Relaxed structures: Al4PAs3

The amount of Pb in Al4PAs3 was varied, by putting it in place of one Al atom (next to 4 As) in cells of 32, 16 and 8 atoms. In each cell the atoms and the lattice relaxed.

Al4PAs3 (Pmm2), relaxed in LDA (ABINIT):
{"group": "Pmm2", "cell": {"a": 3.944, "b": 7.889, "c": 5.565}, "sites": [["Al", "1c", 0.5, 0, 0.4879], ["Al", "1d", 0.5, 0.5, 0.5039], ["Al", "2g", 0, 0.2436, 0.0042], ["As", "1b", 0, 0.5, 0.2495], ["As", "2h", 0.5, 0.2462, 0.75], ["P", "1a", 0, 0, 0.2504]]}

Al4PAs3 (Pmm2), relaxed in SCAN (GPAW):
{"group": "Pmm2", "cell": {"a": 3.978, "b": 7.956, "c": 5.616}, "sites": [["Al", "1c", 0.5, 0, 0.4881], ["Al", "1d", 0.5, 0.5, 0.5038], ["Al", "2g", 0, 0.2436, 0.0042], ["As", "1b", 0, 0.5, 0.2496], ["As", "2h", 0.5, 0.2462, 0.75], ["P", "1a", 0, 0, 0.2503]]}

Pb substituting for Al (next to 4 As) in Al4PAs3 (Pmm2), 6.25% Pb, spin-polarized, relaxed in r2SCAN (VASP):
{"group": "Fmm2", "cell": {"a": 16.026, "b": 16.06, "c": 11.34}, "sites": [["Al", "4a", 0, 0, 0.1269], ["Al", "8b", 0.25, 0.25, 0.1194], ["Al", "8c", 0, 0.2463, 0.1186], ["Al", "8d", 0.2467, 0, 0.1266], ["Al", "16e", 0.1266, 0.1299, 0.3737], ["Al", "16e", 0.1268, 0.1301, 0.8807], ["As", "8c", 0, 0.125, 0.2502], ["As", "8c", 0, 0.1424, 0.7644], ["As", "8d", 0.1232, 0, 0.999], ["As", "8d", 0.1386, 0, 0.4854], ["As", "16e", 0.2488, 0.1273, 0.7481], ["P", "16e", 0.1259, 0.2488, 0.5018], ["Pb", "4a", 0, 0, 0.6289]]}

Pb substituting for Al (next to 4 As) in Al4PAs3 (Pmm2), 6.25% Pb, spin-polarized, relaxed in PBEsol (VASP):
{"group": "Fmm2", "cell": {"a": 16.022, "b": 16.052, "c": 11.337}, "sites": [["Al", "4a", 0, 0, 0.1271], ["Al", "8b", 0.25, 0.25, 0.1189], ["Al", "8c", 0, 0.2464, 0.1175], ["Al", "8d", 0.2466, 0, 0.1272], ["Al", "16e", 0.1264, 0.1304, 0.374], ["Al", "16e", 0.127, 0.13, 0.8809], ["As", "8c", 0, 0.1254, 0.2502], ["As", "8c", 0, 0.1416, 0.7633], ["As", "8d", 0.1232, 0, 0.999], ["As", "8d", 0.1381, 0, 0.486], ["As", "16e", 0.249, 0.1274, 0.7483], ["P", "16e", 0.1258, 0.249, 0.5018], ["Pb", "4a", 0, 0, 0.6284]]}

Pb substituting for Al (next to 4 As) in Al4PAs3 (Pmm2), 12.5% Pb, relaxed in r2SCAN (VASP):
16
Lattice="-4.0254 0 5.7153 4.0254 0 5.7153 0 8.1109 0" pbc="T T T"
Al 0.019 1.922 0.029
Al 0.019 6.189 0.029
As -0.159 4.055 1.26
P 0.024 0 1.459
Pb 2.013 4.055 2.968
As -2.013 2.001 4.265
As -2.013 6.11 4.265
As 2.013 1.718 4.424
As 2.013 6.393 4.424
Al -0.019 1.922 5.744
Al -0.019 6.189 5.744
As 0.159 4.055 6.976
P -0.024 0 7.174
Al -2.013 0 8.467
Al 2.013 0 8.503
Al 2.013 4.055 8.569

Pb substituting for Al (next to 4 As) in Al4PAs3 (Pmm2), 12.5% Pb, relaxed in PBEsol (VASP):
16
Lattice="-4.0248 0 5.7067 4.0248 0 5.7067 0 8.1046 0" pbc="T T T"
Al 0.022 1.919 0.03
Al 0.022 6.186 0.03
As -0.155 4.052 1.267
P 0.016 0 1.455
Al -2.012 4.052 2.86
Pb 2.012 4.052 2.971
As -2.012 1.996 4.259
As -2.012 6.108 4.259
As 2.012 1.714 4.41
As 2.012 6.391 4.41
Al -0.022 1.919 5.737
Al -0.022 6.186 5.737
As 0.155 4.052 6.974
P -0.016 0 7.162
Al -2.012 0 8.432
Al 2.012 0 8.485

Pb substituting for Al (next to 4 As) in Al4PAs3 (Pmm2), 25% Pb, relaxed in r2SCAN (VASP):
8
Lattice="-4.0423 0 0 0 0 -5.85 0 -8.2851 0" pbc="T T T"
Al 0 -6.394 -5.815
Al 0 -1.891 -5.815
As 0 -4.143 -4.76
P 0 0 -4.315
Al -2.021 0 -3.011
Pb -2.021 -4.143 -2.847
As -2.021 -6.53 -1.344
As -2.021 -1.755 -1.344

Pb substituting for Al (next to 4 As) in Al4PAs3 (Pmm2), 25% Pb, relaxed in PBEsol (VASP):
8
Lattice="-4.041 0 0 0 0 -5.8484 0 -8.2473 0" pbc="T T T"
Al 0 -6.363 -5.815
Al 0 -1.884 -5.815
As 0 -4.124 -4.735
P 0 0 -4.32
Al -2.021 0 -3.031
Pb -2.021 -4.124 -2.829
As -2.021 -6.502 -1.349
As -2.021 -1.745 -1.349

Pb substituting for Al (next to 4 As) in Al4PAs3 (Pmm2), 25% Pb, relaxed in LDA (ABINIT):
8
Lattice="-4.0032 0 0 0 0 -5.791 0 -8.1694 0" pbc="T T T"
Al 0 -6.299 -5.76
Al 0 -1.871 -5.76
As 0 -4.085 -4.687
P 0 0 -4.28
Al -2.002 0 -3.001
Pb -2.002 -4.085 -2.797
As -2.002 -6.443 -1.335
As -2.002 -1.727 -1.335

Pb substituting for Al (next to 4 As) in Al4PAs3 (Pmm2), 25% Pb, relaxed in SCAN (GPAW):
8
Lattice="-4.0368 0 0 0 0 -5.8415 0 -8.2519 0" pbc="T T T"
Al 0 -6.363 -5.809
Al 0 -1.889 -5.809
As 0 -4.126 -4.728
P 0 0 -4.313
Al -2.018 0 -3.014
Pb -2.018 -4.126 -2.837
As -2.018 -6.499 -1.348
As -2.018 -1.753 -1.348
